Relaxed structures: CsH

In CsH, every Cs atom was replaced by K or Rb. Each began in the structure of CsH, and the atoms and the lattice relaxed within its symmetry.

CsH (Fm-3m), relaxed in revPBE+D3(BJ) (CP2K):
{"group": "Fm-3m", "cell": {"a": 6.45}, "sites": [["Cs", "4a", 0, 0, 0], ["H", "4b", 0, 0, 0.5]]}

KH (Fm-3m), relaxed in r2SCAN+D3(BJ) (GPAW):
{"group": "Fm-3m", "cell": {"a": 5.565}, "sites": [["H", "4b", 0, 0, 0.5], ["K", "4a", 0, 0, 0]]}

KH (Fm-3m), relaxed in revPBE+D3(BJ) (CP2K):
{"group": "Fm-3m", "cell": {"a": 5.62}, "sites": [["H", "4b", 0, 0, 0.5], ["K", "4a", 0, 0, 0]]}

RbH (Fm-3m), relaxed in r2SCAN+D3(BJ) (GPAW):
{"group": "Fm-3m", "cell": {"a": 5.938}, "sites": [["H", "4b", 0, 0, 0.5], ["Rb", "4a", 0, 0, 0]]}

RbH (Fm-3m), relaxed in revPBE+D3(BJ) (CP2K):
{"group": "Fm-3m", "cell": {"a": 6.014}, "sites": [["H", "4b", 0, 0, 0.5], ["Rb", "4a", 0, 0, 0]]}

RbH (Fm-3m), held on the lattice of CsH, relaxed in PBEsol (Quantum ESPRESSO):
{"group": "Fm-3m", "cell": {"a": 6.246}, "sites": [["H", "4b", 0, 0, 0.5], ["Rb", "4a", 0, 0, 0]]}

RbH (Fm-3m), held on the lattice of CsH, relaxed in PBE (VASP):
{"group": "Fm-3m", "cell": {"a": 6.437}, "sites": [["H", "4b", 0, 0, 0.5], ["Rb", "4a", 0, 0, 0]]}

RbH (Fm-3m), held on the lattice of CsH, relaxed in r2SCAN+D3(BJ) (GPAW):
{"group": "Fm-3m", "cell": {"a": 6.32}, "sites": [["H", "4b", 0, 0, 0.5], ["Rb", "4a", 0, 0, 0]]}

RbH (Fm-3m), held on the lattice of CsH, relaxed in revPBE+D3(BJ) (CP2K):
{"group": "Fm-3m", "cell": {"a": 6.449}, "sites": [["H", "4b", 0, 0, 0.5], ["Rb", "4a", 0, 0, 0]]}
